Zr2MnVPt4 (Cmmm)

This crystal was derived from TaMnPt2 (I4/mmm) by replacing 50% of the Mn by V in an ordered pattern, then replacing Ta by Mo, then replacing Mo by Zr.

How was it computed?
The DFT code relaxed the cell in r2SCAN, with the DFT code's soft PAW datasets, plane waves to 500 eV, Gaussian smearing of 0.1 eV. A copy was also relaxed with the machine-learned potential PET-OMat-S.

Computing times, on virtual CPUs of a shared AMD EPYC server
Method | k-points | One run
r2SCAN | 9×9×8 | 3.4 min on 2 CPUs
r2SCAN+rVV10 | 9×9×8 | 1.8 min on 2 CPUs
PET-OMat-S | n/a | under 1 s on 1 CPU
PBEsol+DMFT (w2dynamics) | 8×8×6 | not given
One run is the wall time to compute the 8-atom cell from scratch, at fixed geometry with those k-points, plus any analysis of its bands, orbitals and charges, which differs between methods. DMFT's k-points and times are for primitive cells, which can have fewer atoms, and one run covers its bands and all the iterations of its loop.

r2SCAN tends to overstate a metal's moments. The formation energy's elemental references include antiferromagnetic fcc Mn. The density of states is a broadened average over interpolated bands, and can be 20% or more from the value at the Fermi level itself. Bulk Zr2MnVPt4 was computed with parallel spins. At its relaxed geometry under PBEsol, the lower of two antiparallel starts ends within 15 meV per magnetic atom, so the true order is left open. That test may not hold for r2SCAN, which finds much larger moments.

What does the calculation predict?
Property | Method and value
Formation energy (eV/atom) | r2SCAN gives −0.862, PET-OMat-S gives −0.721
Spin moment per atom (μB) | r2SCAN gives 0.84
Volume per atom (Å³) | r2SCAN gives 16.47, PET-OMat-S gives 16.17
Bulk modulus (GPa) | PET-OMat-S gives 136
Density of states at E_F (states/eV per atom) | r2SCAN gives 0.59

It has no band gap in r2SCAN, and the states at the Fermi level are mainly V d, Zr d and Pt d. Dynamical mean-field theory (PBEsol+DMFT in w2dynamics; U = 6 eV and J = 0.76 eV on Mn d; U = 4.9 eV and J = 0.64 eV on V d) describes the paramagnet at 600 K. Such results depend on U and J. The paramagnet is a bad metal, in which d electrons of V and Mn scatter too strongly to form quasiparticles, so it has no mass enhancement. It has unscreened d moments of up to 3.6 μB.

What is known of its stability?
At 0 K, r2SCAN finds no imaginary vibration at the zone centre.

Where are the atoms?
data_Zr2MnVPt4
_symmetry_space_group_name_H-M 'Cmmm'
_symmetry_Int_Tables_number 65
_cell_length_a 5.814
_cell_length_b 7.844
_cell_length_c 5.78
_cell_angle_alpha 90
_cell_angle_beta 90
_cell_angle_gamma 90
loop_
_atom_site_label
_atom_site_fract_x
_atom_site_fract_y
_atom_site_fract_z
V1 0 0.5 0
Mn1 0 0 0.5
Zr1 0 0 0
Zr2 0 0.5 0.5
Pt1 0.25 0.25 0.2482